ZnOsO4 (P2/c)

This crystal was built from ZnWO4 (P2/c) by replacing W by Os.

VASP relaxed the cell in r2SCAN, with PBE PAW potentials (O, Zn, Os), a 520 eV cutoff, Gaussian smearing of 0.1 eV. A copy was also relaxed with PBEsol (VASP) and the machine-learned potential MACE-MPA-0.

Computing times, on virtual CPUs of a shared server
Method | k-points | One run
r2SCAN (VASP) | 7×6×7 | not given
r2SCAN (GPAW) | 7×6×7 | 10 min on 8 CPUs
PBEsol (VASP) | 7×6×7 | not given
MACE-MPA-0 | n/a | under 1 s on 1 CPU
One run is the wall time to compute the 12-atom cell from scratch, at fixed geometry with those k-points, plus any analysis of its bands, orbitals and charges, which differs between methods.

The density of states is a broadened average over interpolated bands, and can be 20% or more from the value at the Fermi level itself.

The crystal is monoclinic, P2/c (No. 13), with a = 4.553 Å, b = 5.617 Å, c = 5.103 Å, β = 92.4°. Its sites are O 4g (0.213, 0.108, 0.434), 4g (0.266, 0.628, 0.399); Zn 2f (1/2, 0.336, 1/4); Os 2e (0, 0.163, 3/4).

At 0 K, PBEsol finds no imaginary vibration at the zone centre.

Property | Method and value
Formation energy (eV/atom) | r2SCAN gives −1.181, PBEsol gives −1.116
Volume per atom (Å³) | r2SCAN gives 10.87, PBEsol gives 10.82, MACE-MPA-0 gives 11.30
Bulk modulus (GPa) | PBEsol gives 155, MACE-MPA-0 gives 117
Density of states within 0.4 eV of E_F (states/eV per atom) | r2SCAN gives 0.58, PBEsol gives 0.60
Shear modulus (GPa) | PBEsol gives 61, MACE-MPA-0 gives 43
Debye temperature from elasticity (K) | PBEsol gives 411, MACE-MPA-0 gives 350
Highest phonon at Γ (cm⁻¹) | PBEsol gives 802, MACE-MPA-0 gives 739

It has no band gap in r2SCAN, and the states at the Fermi level are mainly Os d and O p.